Relaxed structures: AgAl4

Films of AgAl4 with (101) faces were cut to different thicknesses. Each has the bulk's composition, and bare surfaces. Indices refer to the conventional cell of the ordered crystal (I4/mmm). On the cubic axes of the simpler crystal in which Al and Ag aren't told apart, (101) is of the type {551}. The in-plane lattice was held at the bulk's, and all atoms relaxed.

AgAl4 (I4/mmm), relaxed in r2SCAN (VASP):
{"group": "I4/mmm", "cell": {"a": 2.868, "c": 19.596}, "sites": [["Ag", "2a", 0, 0, 0], ["Al", "4e", 0, 0, 0.2006], ["Al", "4e", 0, 0, 0.3986]]}

The (101) surface of AgAl4 (I4/mmm), 5.7 Å film, relaxed in r2SCAN (VASP):
10
Lattice="10.006 -0.0091 0 -0.4083 2.8384 0 0 0 18.1173" pbc="T T F"
Al 8.193 1.179 6.898
Al 4.548 0.654 6.989
Ag 0.506 0.073 7.559
Al 2.376 1.79 8.349
Al 6.247 2.347 8.349
Al 4.568 0.657 9.769
Al 8.439 1.214 9.768
Ag 0.712 0.102 10.558
Al 6.267 2.35 11.128
Al 2.622 1.826 11.219

The (101) surface of AgAl4 (I4/mmm), 5.7 Å film, relaxed in PBEsol (VASP):
10
Lattice="9.9508 -0.0252 0 -0.4106 2.8544 0 0 0 18.1173" pbc="T T F"
Al 8.115 1.167 6.803
Al 4.445 0.639 7.011
Ag 0.442 0.064 7.585
Al 6.2 2.349 8.32
Al 2.284 1.785 8.441
Al 8.466 1.218 9.677
Al 4.551 0.655 9.797
Ag 0.768 0.11 10.533
Al 6.306 2.364 11.106
Al 2.635 1.836 11.315

The (101) surface of AgAl4 (I4/mmm), 8.5 Å film, relaxed in r2SCAN (VASP):
15
Lattice="10.006 -0.0091 0 -0.4083 2.8384 0 0 0 20.9557" pbc="T T F"
Al 8.169 1.175 6.694
Al 4.275 0.615 7.313
Ag 0.463 0.067 7.541
Al 6.239 2.346 8.209
Al 2.21 1.766 8.692
Al 8.565 1.232 9.406
Al 4.63 0.666 9.976
Ag 0.811 0.117 10.478
Al 6.59 2.397 10.98
Al 2.656 1.831 11.55
Al 9.011 1.296 12.264
Al 4.982 0.717 12.746
Ag 1.16 0.167 13.414
Al 6.946 2.448 13.643
Al 3.051 1.888 14.262

The (101) surface of AgAl4 (I4/mmm), 8.5 Å film, relaxed in PBEsol (VASP):
15
Lattice="9.9508 -0.0252 0 -0.4106 2.8544 0 0 0 20.9557" pbc="T T F"
Al 8.118 1.168 6.661
Al 4.224 0.608 7.295
Ag 0.446 0.064 7.531
Al 6.193 2.348 8.196
Al 2.158 1.767 8.69
Al 8.544 1.229 9.386
Al 4.586 0.66 9.978
Ag 0.807 0.116 10.478
Al 6.568 2.402 10.978
Al 2.61 1.832 11.569
Al 8.996 1.294 12.266
Al 4.96 0.714 12.76
Ag 1.167 0.168 13.425
Al 6.93 2.454 13.661
Al 3.036 1.894 14.294

The (101) surface of AgAl4 (I4/mmm), 11.4 Å film, relaxed in r2SCAN (VASP):
20
Lattice="10.006 -0.0091 0 -0.4083 2.8384 0 0 0 23.7941" pbc="T T F"
Al 8.208 1.181 6.574
Al 4.312 0.62 7.178
Ag 0.504 0.073 7.52
Al 6.275 2.351 8.19
Al 2.276 1.776 8.693
Al 8.584 1.235 9.342
Al 4.667 0.671 9.896
Ag 0.828 0.119 10.487
Al 6.588 2.396 11.035
Al 2.742 1.843 11.577
Al 8.884 1.278 12.217
Al 5.039 0.725 12.759
Ag 1.2 0.173 13.307
Al 6.959 2.45 13.898
Al 3.042 1.886 14.452
Al 9.35 1.345 15.101
Al 5.351 0.77 15.605
Ag 1.524 0.219 16.275
Al 7.314 2.501 16.616
Al 3.418 1.94 17.22

The (101) surface of AgAl4 (I4/mmm), 11.4 Å film, relaxed in PBEsol (VASP):
20
Lattice="9.9508 -0.0252 0 -0.4106 2.8544 0 0 0 23.7941" pbc="T T F"
Al 8.155 1.173 6.551
Al 4.285 0.616 7.155
Ag 0.49 0.071 7.498
Al 6.24 2.354 8.186
Al 2.222 1.776 8.674
Al 8.572 1.233 9.328
Al 4.622 0.665 9.889
Ag 0.832 0.12 10.484
Al 6.557 2.4 11.033
Al 2.691 1.844 11.584
Al 8.866 1.275 12.21
Al 5 0.719 12.761
Ag 1.185 0.17 13.311
Al 6.935 2.454 13.905
Al 2.985 1.886 14.466
Al 9.335 1.343 15.12
Al 5.317 0.765 15.608
Ag 1.527 0.22 16.296
Al 7.272 2.503 16.639
Al 3.402 1.946 17.243
